Tetragonal SrY4Ag5 from first principles

SrY4Ag5 was built from SrCa4Ag5 (P4/mmm) by replacing Ca by Y.

How was it computed?
We optimised the atoms and lattice with plane-wave PBEsol, keeping the symmetry. For comparison we relaxed it with the hybrid HSE06, the machine-learned potential PET-OMat-S and r2SCAN.

Computing times, on virtual CPUs of a shared AMD EPYC server
Method | k-points | One run
PBEsol | 8×8×2 | 40 s on 1 CPU
r2SCAN | 8×8×2 | 46 s on 1 CPU
HSE06 | 8×8×2 | 49 s on 6 CPUs
PET-OMat-S | n/a | under 1 s on 1 CPU
One run is the wall time to compute the 10-atom cell from scratch, at fixed geometry with those k-points, plus any analysis of its bands, orbitals and charges, which differs between methods.

PBEsol: This metal's shear constants change too much with the k-mesh or smearing to give. HSE06 tends to make a metal's bands too wide and its moments too large, so a GGA is often nearer to measurement. The density of states is a broadened average over interpolated bands, and can be 20% or more from the value at the Fermi level itself.

Where are the atoms?
data_SrY4Ag5
_symmetry_space_group_name_H-M 'P4/mmm'
_symmetry_Int_Tables_number 123
_cell_length_a 3.604
_cell_length_b 3.604
_cell_length_c 18.418
_cell_angle_alpha 90
_cell_angle_beta 90
_cell_angle_gamma 90
loop_
_atom_site_label
_atom_site_fract_x
_atom_site_fract_y
_atom_site_fract_z
Y1 0 0 0.2072
Y2 0 0 0.4028
Sr1 0 0 0
Ag1 0.5 0.5 0.5
Ag2 0.5 0.5 0.1189
Ag3 0.5 0.5 0.3045

What does the calculation predict?
Property | PBEsol | HSE06 | PET-OMat-S | r2SCAN
Formation energy (eV/atom) | −0.321 | −0.317 | −0.330 | −0.317
Volume per atom (Å³) | 23.92 | 25.31 | 25.30 | 24.80
Bulk modulus (GPa) | 64 | n/a | 54 | 61
Density of states at E_F (states/eV per atom) | 0.70 | 0.56 | n/a | 0.65
Highest phonon at Γ (cm⁻¹) | 154 | n/a | 143 | 152

It has no band gap in PBEsol. It has none in HSE06 either.

What is known of its stability?
At 0 K, PBEsol finds no imaginary vibration at the zone centre.